Relaxed structures: Au5Ag

Films of Au5Ag with (100) faces were cut to different thicknesses. Each has the bulk's composition, and bare surfaces. Indices refer to the conventional cell of the ordered crystal (C2/m). On the cubic axes of the simpler crystal in which Ag and Au aren't told apart, (100) is of the type {111}. The in-plane lattice was held at the bulk's, and all atoms relaxed.

Au5Ag (C2/m), relaxed in PBE (VASP):
{"group": "C2/m", "cell": {"a": 15.208, "b": 2.963, "c": 5.054, "beta": 109.31}, "sites": [["Ag", "2a", 0, 0, 0], ["Au", "2d", 0, 0.5, 0.5], ["Au", "4i", 0.1657, 0.5, 0.9997], ["Au", "4i", 0.166, 0, 0.4993]]}

The (100) surface of Au5Ag (C2/m), 7.2 Å film, relaxed in PBE (VASP):
6
Lattice="2.9628 0 0 0 5.0539 0 0 0 17.7553" pbc="T T F"
Au 0 1.652 6.481
Au 1.481 4.162 6.503
Ag 1.481 2.474 8.878
Au 0 5.001 8.878
Au 1.481 0.786 11.252
Au 0 3.296 11.274

The (100) surface of Au5Ag (C2/m), 14.3 Å film, relaxed in PBE (VASP):
12
Lattice="2.9628 0 0 0 5.0539 0 0 0 24.9138" pbc="T T F"
Au 0 1.638 6.471
Au 1.481 4.153 6.496
Ag 1.481 2.448 8.872
Au 0 4.98 8.892
Au 0 3.29 11.248
Au 1.481 0.769 11.254
Au 0 1.599 13.66
Au 1.481 4.132 13.666
Au 1.481 2.442 16.021
Ag 0 4.974 16.041
Au 1.481 0.73 18.443
Au 0 3.269 18.418

The (100) surface of Au5Ag (C2/m), 21.5 Å film, relaxed in PBE (VASP):
18
Lattice="2.9628 0 0 0 5.0539 0 0 0 32.0722" pbc="T T F"
Au 0 1.637 6.44
Au 1.481 4.155 6.468
Ag 1.481 2.452 8.848
Au 0 4.983 8.873
Au 1.481 0.769 11.237
Au 0 3.286 11.231
Au 0 1.594 13.651
Au 1.481 4.126 13.651
Au 1.481 2.421 16.036
Ag 0 4.948 16.036
Au 1.481 0.716 18.422
Au 0 3.248 18.422
Au 0 1.556 20.842
Au 1.481 4.073 20.836
Ag 1.481 2.39 23.224
Au 0 4.913 23.199
Au 1.481 0.687 25.604
Au 0 3.205 25.632
